Relaxed structures: HfNiSn

In HfNiSn, every Sn atom was replaced by Si, Ge or Pb. Each began in the structure of HfNiSn, and the atoms and the lattice relaxed within its symmetry.

HfNiGe (F-43m), relaxed in PBEsol (GPAW):
{"group": "F-43m", "cell": {"a": 5.797}, "sites": [["Ge", "4b", 0, 0, 0.5], ["Hf", "4a", 0, 0, 0], ["Ni", "4d", 0.25, 0.25, 0.75]]}
